SnMoO5 (P21/m)

The starting structure is that of V2O5 (P2_1/m), with V replaced by equal parts of Sn and Mo in one ordered arrangement.

rev-vdW-DF2: plane-wave DFT (VASP), gave the structure
HSE06@PBE: hybrid DFT (GPAW), at the rev-vdW-DF2 geometry

Computing times, on virtual CPUs of a shared server
Method | k-points | One run
rev-vdW-DF2 (VASP) | 4×6×4 | not given
HSE06@PBE (GPAW) | 2×4×2 | 4.7 min on 4 CPUs
One run is the wall time to compute the 14-atom cell from scratch, at fixed geometry with those k-points, plus any analysis of its bands, orbitals and charges, which differs between methods.

Band gap (eV): rev-vdW-DF2 gives 2.33, HSE06@PBE gives 4.10
Formation energy (eV/atom): rev-vdW-DF2 gives −1.875
Volume per atom (Å³): rev-vdW-DF2 gives 12.65

In rev-vdW-DF2 the gap is indirect; the valence edge is mainly O p; the conduction edge is mainly Mo d and O p.

The crystal is monoclinic (P21/m). Its primitive cell in extended XYZ format, in Å:
14
Lattice="0 6.5337 0 3.8809 0 0 0 0.2092 -6.9864" pbc="T T T"
O 2.911 5.094 -5.438
O 0.97 1.649 -1.548
O 0.97 0.313 -4.674
O 2.911 6.43 -2.313
O 0.97 3.342 -5.762
O 2.911 3.401 -1.224
O 2.911 1.12 -6.856
O 0.97 4.52 -3.244
O 2.911 2.223 -3.742
O 0.97 5.623 -0.13
Mo 0.97 4.986 -4.868
Mo 2.911 1.757 -2.118
Sn 0.97 1.463 -6.345
Sn 2.911 5.28 -0.641

Sn has 6 O at 1.97 to 2.30 Å; Mo has 5 O at 1.69 to 2.03 Å.